Relaxed structures: BaRu2BP

One point defect at a time was put into BaRu2BP: B vacancy; Ba vacancy. The perfect cell has 25 atoms. Its lattice was held, and the atoms relaxed.

A neutral B vacancy in BaRu2BP (I4mm), 25-atom cell, relaxed in r2SCAN:
{"group": "I4", "cell": {"a": 9.028, "c": 11.549}, "sites": [["B", "8c", 0.1008, 0.6992, 0.7873], ["Ba", "2a", 0, 0, 0.6001], ["Ba", "8c", 0.1012, 0.7, 0.0982], ["P", "2a", 0, 0, 0.934], ["P", "8c", 0.0985, 0.7033, 0.4327], ["Ru", "4b", 0, 0.5, 0.3427], ["Ru", "8c", 0.0985, 0.2005, 0.8426], ["Ru", "8c", 0.1031, 0.2045, 0.3408]]}

A neutral B vacancy in BaRu2BP (I4mm), 25-atom cell, relaxed in PBEsol:
{"group": "I4", "cell": {"a": 8.971, "c": 11.327}, "sites": [["B", "8c", 0.1012, 0.6988, 0.7845], ["Ba", "2a", 0, 0, 0.6003], ["Ba", "8c", 0.101, 0.7, 0.0984], ["P", "2a", 0, 0, 0.9362], ["P", "8c", 0.0986, 0.703, 0.4359], ["Ru", "4b", 0, 0.5, 0.3424], ["Ru", "8c", 0.0989, 0.2005, 0.842], ["Ru", "8c", 0.1019, 0.2024, 0.3404]]}

A neutral Ba vacancy in BaRu2BP (I4mm), 25-atom cell, relaxed in r2SCAN:
{"group": "I4", "cell": {"a": 9.028, "c": 11.549}, "sites": [["B", "2a", 0, 0, 0.4816], ["B", "8c", 0.101, 0.7007, 0.9862], ["Ba", "8c", 0.1233, 0.6927, 0.3002], ["P", "2a", 0, 0, 0.1382], ["P", "8c", 0.1, 0.6998, 0.6321], ["Ru", "4b", 0, 0.5, 0.0403], ["Ru", "8c", 0.0987, 0.199, 0.044], ["Ru", "8c", 0.0998, 0.1996, 0.5395]]}

A neutral Ba vacancy in BaRu2BP (I4mm), 25-atom cell, relaxed in PBEsol:
{"group": "I4", "cell": {"a": 8.971, "c": 11.327}, "sites": [["B", "2a", 0, 0, 0.4792], ["B", "8c", 0.101, 0.7006, 0.9837], ["Ba", "8c", 0.1196, 0.6937, 0.3003], ["P", "2a", 0, 0, 0.1406], ["P", "8c", 0.1001, 0.6999, 0.635], ["Ru", "4b", 0, 0.5, 0.0402], ["Ru", "8c", 0.0988, 0.199, 0.0435], ["Ru", "8c", 0.0997, 0.1995, 0.5395]]}
